Relaxed structures: Au2WS4

Sheets with different numbers of (001) layers were taken from layered Au2WS4, stacked as in the bulk. Indices refer to the conventional cell of the ordered crystal (P-42m). Each sheet stands free in vacuum, and its atoms and in-plane lattice relaxed.

A sheet of Au2WS4 (P-42m), 1 layer, unstable to distortion according to a learned potential, relaxed in PBE+D3(BJ) (VASP):
7
Lattice="5.7293 0 0 0 5.7293 0 0 0 15.8266" pbc="T T F"
S 1.256 1.256 6.497
S 4.473 4.473 6.497
W 0 0 7.913
Au 2.865 0 7.913
Au 0 2.865 7.913
S 4.473 1.256 9.33
S 1.256 4.473 9.33

A sheet of Au2WS4 (P-42m), 2 layers, relaxed in PBE+D3(BJ) (VASP):
14
Lattice="5.7205 0 0 0 5.7205 0 0 0 20.9805" pbc="T T F"
S 1.26 1.26 6.484
S 4.46 4.46 6.484
W 0 0 7.884
Au 2.86 0 7.925
Au 0 2.86 7.925
S 4.47 1.251 9.316
S 1.251 4.47 9.316
S 1.251 1.251 11.665
S 4.47 4.47 11.665
W 0 0 13.096
Au 2.86 0 13.056
Au 0 2.86 13.056
S 4.46 1.26 14.497
S 1.26 4.46 14.497

A sheet of Au2WS4 (P-42m), 3 layers, relaxed in PBE+D3(BJ) (VASP):
21
Lattice="5.7175 0 0 0 5.7175 0 0 0 26.1344" pbc="T T F"
S 1.26 1.26 6.478
S 4.457 4.457 6.478
W 0 0 7.879
Au 2.859 0 7.921
Au 0 2.859 7.921
S 4.467 1.25 9.312
S 1.25 4.467 9.312
S 1.257 1.257 11.654
S 4.461 4.461 11.654
W 0 0 13.067
Au 2.859 0 13.067
Au 0 2.859 13.067
S 4.461 1.257 14.48
S 1.257 4.461 14.48
S 1.25 1.25 16.822
S 4.467 4.467 16.822
Au 2.859 0 18.213
Au 0 2.859 18.213
W 0 0 18.255
S 4.457 1.26 19.656
S 1.26 4.457 19.656
